Triclinic CH7Al3O from first principles

This crystal was modelled from CH7B3O (P1) by replacing B by Ga, then replacing Ga by Al.

How was it computed?
The geometry is from rVV10 (our DFT code, 420 eV cutoff) under symmetry constraints. Single-point runs followed with the hybrid HSE06+D3(BJ) (VASP).

Computing times, on virtual CPUs of a shared AMD EPYC server
Method | k-points | One run
rVV10 (our DFT code) | 3×3×3 | 30 s on 1 CPU
MGGAC (VASP) | 3×3×3 | not given
DD-r2SCANH (VASP) | 2×2×2 | not given
HSE06+D3(BJ) (VASP) | 2×2×2 | not given
HSE06+BSE (VASP) | 5×5×4 | not given
One run is the wall time to compute the 24-atom cell from scratch, at fixed geometry with those k-points, plus any analysis of its bands, orbitals and charges, which differs between methods. One run of DD-r2SCANH (VASP) leaves out the run for its permittivity. The time of a method with +BSE in its name includes its semilocal bands and screening, but not the run whose gap it borrows.

The cell's proportions changed by 22% as it relaxed. A machine-learned potential finds that this structure, once disturbed, distorts and gains at least 62 meV per atom. The formation energy's elemental references include diamond-cubic C.

Where are the atoms?
Triclinic, P-1 (No. 2), with a = 6.330 Å, b = 6.811 Å, c = 8.620 Å, α = 109.4°, β = 99.8°, γ = 101.0°
H 2i (0.438, 0.306, 0.442), 2i (0.790, 0.124, 0.453), 2i (0.350, 0.224, 0.116), 2i (0.104, 0.005, 0.286), 2i (0.924, 0.197, 0.117), 2i (0.110, 0.403, 0.875), 2i (0.248, 0.560, 0.647)
Al 2i (0.298, 0.667, 0.478), 2i (0.205, 0.210, 0.248), 2i (0.083, 0.555, 0.773)
C 2i (0.425, 0.762, 0.276)
O 2i (0.468, 0.755, 0.152)

What does the calculation predict?
Method | Band gap (eV) | Formation energy (eV/atom) | Volume per atom (Å³) | Harmonic-mean electron mass (m_e)
rVV10 | 2.09 | 0.005 | 13.87 | 1.616
HSE06+D3(BJ) | 3.03 | n/a | n/a | n/a

In rVV10 the gap is indirect; the valence edge is mainly Al p and H s. The hybrid DD-r2SCANH in the program VASP disagrees on the band gap, giving 4.14 eV. r2SCAN+D3(BJ) in the program VASP has no result, as its relaxation didn't settle in 14 steps. The hybrid HSE06+D3(BJ) in our DFT code has no result, as it relaxes the parent to another structure. Excitons were added by the Bethe-Salpeter equation (HSE06+BSE, in VASP), on r2SCAN bands moved rigidly to the gap of HSE06+D3(BJ). In tests, such excitons' binding energies lay 10 to 90% above those of published calculations. The ions are held still. In a polar crystal their screening weakens the real binding, at times severalfold if it is well under 1 eV. HSE06's gap is often 1 to 3 eV too narrow in a wide-gap crystal, and about 1 eV in a thin film, which puts the excitons too low by as much, and an index up to 15% too high. In HSE06+BSE, the lowest direct exciton's binding energy is 0.94 eV and the lowest bright exciton's energy is 2.27 eV. The binding energy counts from the smallest direct gap, and that exciton is dark or weak.

What is known of its stability?
At 0 K, rVV10 finds almost no stiffness against one strain.